Relaxed structures: MnFeNi2

A uniaxial stress strained MnFeNi2 along [001]. Positive strain is tensile. Indices refer to the conventional cell of the ordered crystal (Pmmm). On the tetragonal axes of the simpler crystal in which Mn and Fe aren't told apart, [001] is of the type <100>. The atoms and the rest of the lattice relaxed, so that the only stress is the imposed one.

MnFeNi2 (Pmmm), +1.5% uniaxial strain along [001], spin-polarized, not the ground state, relaxed in PBEsol (GPAW) (doubtful):
{"group": "Pmmm", "cell": {"a": 2.453, "b": 3.53, "c": 4.986}, "sites": [["Fe", "1c", 0, 0, 0.5], ["Mn", "1a", 0, 0, 0], ["Ni", "2t", 0.5, 0.5, 0.2488]]}

MnFeNi2 (Pmmm), +3% uniaxial strain along [001], other dimensions held, spin-polarized, not the ground state, relaxed in PBEsol (GPAW):
{"group": "Pmmm", "cell": {"a": 2.448, "b": 3.556, "c": 5.059}, "sites": [["Fe", "1c", 0, 0, 0.5], ["Mn", "1a", 0, 0, 0], ["Ni", "2t", 0.5, 0.5, 0.2493]]}
